Relaxed structures: SnGe2SiO8

In SnGe2SiO8, every Ge atom was replaced by Hf or Pb. Each began in the structure of SnGe2SiO8, and the atoms and the lattice relaxed within its symmetry.

SnGe2SiO8 (C2/m), relaxed in r2SCAN:
{"group": "C2/m", "cell": {"a": 8.774, "b": 5.838, "c": 4.469, "beta": 91.04}, "sites": [["Ge", "4e", 0.25, 0.25, 0], ["O", "4i", 0.1479, 0.5, 0.1572], ["O", "4i", 0.1555, 0, 0.2146], ["O", "8j", 0.0983, 0.2213, 0.6934], ["Si", "2c", 0, 0, 0.5], ["Sn", "2d", 0, 0.5, 0.5]]}

SnGe2SiO8 (C2/m), relaxed in B3LYP:
{"group": "C2/m", "cell": {"a": 8.861, "b": 5.858, "c": 4.506, "beta": 91.03}, "sites": [["Ge", "4e", 0.25, 0.25, 0], ["O", "4i", 0.1488, 0.5, 0.1581], ["O", "4i", 0.1559, 0, 0.2132], ["O", "8j", 0.0976, 0.2213, 0.6924], ["Si", "2c", 0, 0, 0.5], ["Sn", "2d", 0, 0.5, 0.5]]}

SnGe2SiO8 (C2/m), relaxed in HSE06:
{"group": "C2/m", "cell": {"a": 8.773, "b": 5.818, "c": 4.464, "beta": 91.0}, "sites": [["Ge", "4e", 0.25, 0.25, 0], ["O", "4i", 0.1484, 0.5, 0.1578], ["O", "4i", 0.1556, 0, 0.2139], ["O", "8j", 0.0981, 0.2216, 0.6932], ["Si", "2c", 0, 0, 0.5], ["Sn", "2d", 0, 0.5, 0.5]]}

SnHf2SiO8 (C2/m), relaxed in PBEsol:
{"group": "C2/m", "cell": {"a": 9.226, "b": 6.16, "c": 4.719, "beta": 90.18}, "sites": [["Hf", "4e", 0.25, 0.25, 0], ["O", "4i", 0.1386, 0.5, 0.827], ["O", "4i", 0.1468, 0, 0.7784], ["O", "8j", 0.0945, 0.2186, 0.3202], ["Si", "2c", 0, 0, 0.5], ["Sn", "2d", 0, 0.5, 0.5]]}

SnHf2SiO8 (C2/m), relaxed in B3LYP:
{"group": "C2/m", "cell": {"a": 9.305, "b": 6.203, "c": 4.742, "beta": 90.28}, "sites": [["Hf", "4e", 0.25, 0.25, 0], ["O", "4i", 0.14, 0.5, 0.8235], ["O", "4i", 0.1472, 0, 0.7767], ["O", "8j", 0.093, 0.2191, 0.3198], ["Si", "2c", 0, 0, 0.5], ["Sn", "2d", 0, 0.5, 0.5]]}

SnHf2SiO8 (C2/m), relaxed in HSE06:
{"group": "C2/m", "cell": {"a": 9.224, "b": 6.162, "c": 4.707, "beta": 90.32}, "sites": [["Hf", "4e", 0.25, 0.25, 0], ["O", "4i", 0.1393, 0.5, 0.8244], ["O", "4i", 0.1467, 0, 0.7766], ["O", "8j", 0.0934, 0.2196, 0.3204], ["Si", "2c", 0, 0, 0.5], ["Sn", "2d", 0, 0.5, 0.5]]}

SnPb2SiO8 (C2/m), relaxed in PBEsol:
{"group": "C2/m", "cell": {"a": 9.348, "b": 6.325, "c": 4.825, "beta": 90.44}, "sites": [["O", "4i", 0.1291, 0.5, 0.8323], ["O", "4i", 0.1452, 0, 0.7654], ["O", "8j", 0.0907, 0.2195, 0.3302], ["Pb", "4e", 0.25, 0.25, 0], ["Si", "2c", 0, 0, 0.5], ["Sn", "2d", 0, 0.5, 0.5]]}

SnPb2SiO8 (C2/m), relaxed in B3LYP:
{"group": "C2/m", "cell": {"a": 9.434, "b": 6.326, "c": 4.841, "beta": 90.48}, "sites": [["O", "4i", 0.1327, 0.5, 0.827], ["O", "4i", 0.1445, 0, 0.7689], ["O", "8j", 0.0903, 0.2199, 0.3295], ["Pb", "4e", 0.25, 0.25, 0], ["Si", "2c", 0, 0, 0.5], ["Sn", "2d", 0, 0.5, 0.5]]}

SnPb2SiO8 (C2/m), relaxed in HSE06:
{"group": "C2/m", "cell": {"a": 9.324, "b": 6.27, "c": 4.789, "beta": 90.45}, "sites": [["O", "4i", 0.1326, 0.5, 0.828], ["O", "4i", 0.1445, 0, 0.769], ["O", "8j", 0.0909, 0.2206, 0.3287], ["Pb", "4e", 0.25, 0.25, 0], ["Si", "2c", 0, 0, 0.5], ["Sn", "2d", 0, 0.5, 0.5]]}

SnHf2SiO8 (C2/m), held on the lattice of SnGe2SiO8, relaxed in r2SCAN:
{"group": "C2/m", "cell": {"a": 8.775, "b": 5.838, "c": 4.468, "beta": 91.04}, "sites": [["Hf", "4e", 0.25, 0.25, 0], ["O", "4i", 0.1203, 0.5, 0.1426], ["O", "4i", 0.1243, 0, 0.1905], ["O", "8j", 0.1116, 0.2192, 0.6458], ["Si", "2c", 0, 0, 0.5], ["Sn", "2d", 0, 0.5, 0.5]]}

SnHf2SiO8 (C2/m), held on the lattice of SnGe2SiO8, relaxed in PBEsol:
{"group": "C2/m", "cell": {"a": 8.796, "b": 5.861, "c": 4.484, "beta": 90.98}, "sites": [["Hf", "4e", 0.25, 0.25, 0], ["O", "4i", 0.1201, 0.5, 0.1407], ["O", "4i", 0.1246, 0, 0.1892], ["O", "8j", 0.1122, 0.2189, 0.6454], ["Si", "2c", 0, 0, 0.5], ["Sn", "2d", 0, 0.5, 0.5]]}

SnHf2SiO8 (C2/m), held on the lattice of SnGe2SiO8, relaxed in B3LYP:
{"group": "C2/m", "cell": {"a": 8.863, "b": 5.858, "c": 4.506, "beta": 91.04}, "sites": [["Hf", "4e", 0.25, 0.25, 0], ["O", "4i", 0.1224, 0.5, 0.1479], ["O", "4i", 0.128, 0, 0.1977], ["O", "8j", 0.1085, 0.2189, 0.6521], ["Si", "2c", 0, 0, 0.5], ["Sn", "2d", 0, 0.5, 0.5]]}

SnHf2SiO8 (C2/m), held on the lattice of SnGe2SiO8, relaxed in HSE06:
{"group": "C2/m", "cell": {"a": 8.773, "b": 5.818, "c": 4.464, "beta": 91.0}, "sites": [["Hf", "4e", 0.25, 0.25, 0], ["O", "4i", 0.1203, 0.5, 0.1431], ["O", "4i", 0.1247, 0, 0.1914], ["O", "8j", 0.1112, 0.2195, 0.6462], ["Si", "2c", 0, 0, 0.5], ["Sn", "2d", 0, 0.5, 0.5]]}
